Relaxed structures: TiGe2O6

Films of TiGe2O6 with (001) faces were cut to different thicknesses. Each has the bulk's composition, and bare surfaces. Indices refer to the conventional cell of the ordered crystal (C2). The in-plane lattice was held at the bulk's, and all atoms relaxed.

TiGe2O6 (C2), relaxed in LDA (CP2K):
{"group": "C2", "cell": {"a": 9.243, "b": 4.83, "c": 5.639, "beta": 90.95}, "sites": [["Ge", "4c", 0.2304, 0.7767, 0.8349], ["O", "4c", 0.0668, 0.6564, 0.732], ["O", "4c", 0.1416, 0.2238, 0.3795], ["O", "4c", 0.2169, 0.1264, 0.8979], ["Ti", "2b", 0, 0.4334, 0.5]]}

The (001) surface of TiGe2O6 (C2), 5.8 Å film, relaxed in PBEsol (VASP):
9
Lattice="4.9869 0 0 -2.4934 4.7617 0 0 0 17.6273" pbc="T T F"
O 0.758 1.178 7.374
O 3.092 0.377 7.557
Ge -0.827 1.702 7.66
O -1.348 3.302 7.824
Ti 1.638 0.2 8.814
O 1.145 1.86 9.804
Ge 1.666 3.459 9.967
O 3.092 0.023 10.07
O -1.735 3.984 10.253

The (001) surface of TiGe2O6 (C2), 5.8 Å film, relaxed in LDA (CP2K):
9
Lattice="4.8318 0 0 -2.4159 4.6211 0 0 0 17.6273" pbc="T T F"
O 0.791 1.286 7.41
O 3.039 0.341 7.578
Ge -0.81 1.697 7.617
O -1.394 3.251 7.752
Ti 1.579 0.194 8.814
O 1.022 1.759 9.876
O 3.039 0.047 10.049
Ge 1.606 3.313 10.011
O -1.625 3.723 10.217

The (001) surface of TiGe2O6 (C2), 11.6 Å film, relaxed in LDA (CP2K):
18
Lattice="4.8318 0 0 -2.4159 4.6211 0 0 0 23.4031" pbc="T T F"
O 1.297 1.401 7.164
O 3.645 0.45 7.824
O -0.968 3.299 7.803
Ge -0.157 1.816 7.918
Ti 2.016 0.255 8.485
O 0.604 1.566 9.55
O 0.091 4.284 10.192
Ge 0.723 2.823 10.795
O 2.413 2.895 11.142
O -0.003 2.26 12.261
Ge 3.139 2.333 12.608
O 2.507 0.871 13.211
O -1.812 3.589 13.853
Ti 2.016 0.279 14.918
Ge 2.259 3.339 15.485
O 3.645 0.084 15.579
O 1.448 1.856 15.6
O -1.119 3.754 16.239

The (001) surface of TiGe2O6 (C2), 17.3 Å film, relaxed in PBEsol (VASP):
27
Lattice="4.9869 0 0 -2.4934 4.7617 0 0 0 29.1789" pbc="T T F"
O 1.543 1.27 7.072
O -0.651 3.309 7.625
O 3.985 0.426 7.787
Ge 0.097 1.775 7.861
Ti 2.33 0.142 8.366
O 0.871 1.558 9.5
O 0.231 4.303 10.108
Ge 0.915 2.845 10.752
O 2.623 2.975 11.128
O 0.127 2.307 12.229
Ge 3.417 2.545 12.638
O 2.832 1.054 13.319
O -1.746 3.817 13.825
Ti 1.759 0.35 14.589
O 0.748 1.645 15.353
O 0.338 4.408 15.86
Ge 0.923 2.917 16.541
O 2.621 3.155 16.95
O 0.13 2.487 18.051
Ge 3.408 2.617 18.427
O 2.725 1.159 19.071
O -1.623 3.904 19.678
Ti 2.33 0.559 20.813
Ge 2.591 3.687 21.318
O 3.985 0.275 21.392
O 1.842 2.153 21.554
O -0.95 4.192 22.107

The (001) surface of TiGe2O6 (C2), 17.3 Å film, relaxed in LDA (CP2K):
27
Lattice="4.8318 0 0 -2.4159 4.6211 0 0 0 29.1789" pbc="T T F"
O 1.493 1.406 7.239
O 3.842 0.455 7.899
O -0.771 3.305 7.883
Ge 0.039 1.822 7.994
Ti 2.213 0.263 8.562
O 0.803 1.571 9.624
O 0.288 4.294 10.271
Ge 0.933 2.833 10.862
O 2.626 2.891 11.19
O 0.205 2.279 12.331
Ge 3.351 2.434 12.697
O 2.776 0.934 13.289
O -1.732 3.638 13.904
Ti 1.691 0.34 14.589
O 0.684 1.662 15.275
O 0.36 4.367 15.89
Ge 0.935 2.867 16.482
O 2.621 3.022 16.847
O 0.21 2.41 17.989
Ge 3.349 2.468 18.317
O 2.704 1.007 18.908
O -1.613 3.73 19.555
Ti 2.213 0.416 20.617
Ge 2.455 3.479 21.185
O 3.842 0.224 21.28
O 1.645 1.995 21.296
O -0.923 3.895 21.94
